Crystal record: CoCuSn6 (R-3)

The starting structure is a calculated one from the Alexandria database (agm003765372).

The DFT code relaxed the cell in PBEsol, with the DFT code's soft PAW datasets, plane waves to 420 eV, Gaussian smearing of 0.1 eV. That geometry also served for the hybrid HSE06. A copy was also relaxed with the machine-learned potential PET-OMat-S and r2SCAN.

Computing times, on virtual CPUs of a shared AMD EPYC server
Method | k-points | One run
PBEsol | 7×7×7 | 61 s on 1 CPU
r2SCAN | 7×7×7 | 69 s on 1 CPU
HSE06 | 7×7×7 | 95 s on 8 CPUs
PET-OMat-S | n/a | under 1 s on 1 CPU
One run is the wall time to compute the 8-atom cell from scratch, at fixed geometry with those k-points, plus any analysis of its bands, orbitals and charges, which differs between methods.

PBEsol: This metal's shear constants change too much with the k-mesh or smearing to give. The properties listed below are for a state with no moment on Co. HSE06 tends to make a metal's bands too wide and its moments too large, so a GGA is often nearer to measurement. The density of states is a broadened average over interpolated bands, and can be 20% or more from the value at the Fermi level itself.

Property | Method and value
Formation energy (eV/atom) | PBEsol gives 0.016, PET-OMat-S gives 0.056, r2SCAN gives 0.190
Volume per atom (Å³) | PBEsol gives 22.56, PET-OMat-S gives 23.57, r2SCAN gives 23.09
Bulk modulus (GPa) | PBEsol gives 69, PET-OMat-S gives 57
Density of states at E_F (states/eV per atom) | PBEsol gives 0.57, HSE06 gives 0.44, r2SCAN gives 0.54
Highest phonon at Γ (cm⁻¹) | PBEsol gives 247, PET-OMat-S gives 236, r2SCAN gives 241

It has no band gap in PBEsol, and the states at the Fermi level are mainly Sn p and Co d. It has none in HSE06 either.

At 0 K, PBEsol finds no imaginary vibration at the zone centre, though r2SCAN finds it unstable against strain.

data_CoCuSn6
_symmetry_space_group_name_H-M 'R-3'
_symmetry_Int_Tables_number 148
_cell_length_a 6.063
_cell_length_b 6.063
_cell_length_c 17.01
_cell_angle_alpha 90
_cell_angle_beta 90
_cell_angle_gamma 120
loop_
_atom_site_label
_atom_site_fract_x
_atom_site_fract_y
_atom_site_fract_z
Co1 0 0 0
Cu1 0 0 0.5
Sn1 0.3129 0.0182 0.2498